Crystal record: La4Si2O (I4/mmm)

This crystal was modelled from La4Sn2O (I4/mmm) by replacing Sn by Si.

The geometry is from r2SCAN (VASP, 520 eV cutoff) under symmetry constraints. Single-point runs followed with BEEF-vdW (VASP). Values from PBEsol (VASP) and the machine-learned potential MACE-MPA-0 follow a separate relaxation.

Computing times, on virtual CPUs of a shared Intel Xeon server
Method | k-points | One run
r2SCAN (VASP) | 7×7×7 | 4.7 min on 2 CPUs
PBEsol (VASP) | 7×7×7 | 2.5 min on 2 CPUs
BEEF-vdW (VASP) | 7×7×7 | 4.8 min on 1 CPU
MACE-MPA-0 | n/a | under 1 s on 1 CPU
One run is the wall time to compute the 7-atom cell from scratch, at fixed geometry with those k-points, plus any analysis of its bands, orbitals and charges, which differs between methods.

A machine-learned potential finds that this structure, once disturbed, distorts and gains at least 17 meV per atom. BEEF-vdW is a GGA with nonlocal correlation for dispersion forces, fitted with surface chemistry in mind. The density of states is a broadened average over interpolated bands, and can be 20% or more from the value at the Fermi level itself.

The crystal is tetragonal (I4/mmm). Its primitive cell in extended XYZ format, in Å:
7
Lattice="0 -4.7941 0 -4.7941 0 0 2.3971 -2.3971 -8.1778" pbc="T T T"
O 0 0 0
Si -2.397 -2.397 -2.207
Si 0 -4.794 -5.97
La 0 -2.397 0
La -2.397 0 0
La -2.397 -2.397 -5.255
La 0 -4.794 -2.922

At 0 K, MACE-MPA-0 finds a vibration that is very soft or unstable.

Method | Formation energy (eV/atom) | Volume per atom (Å³) | Bulk modulus (GPa) | Density of states at E_F (states/eV per atom)
r2SCAN | −1.337 | 26.85 | n/a | 0.95
PBEsol | −1.214 | 25.79 | n/a | 0.93
MACE-MPA-0 | −1.235 | 26.51 | 59 | n/a
BEEF-vdW | n/a | n/a | n/a | 1.05

It has no band gap in r2SCAN, and the states at the Fermi level are mainly La d.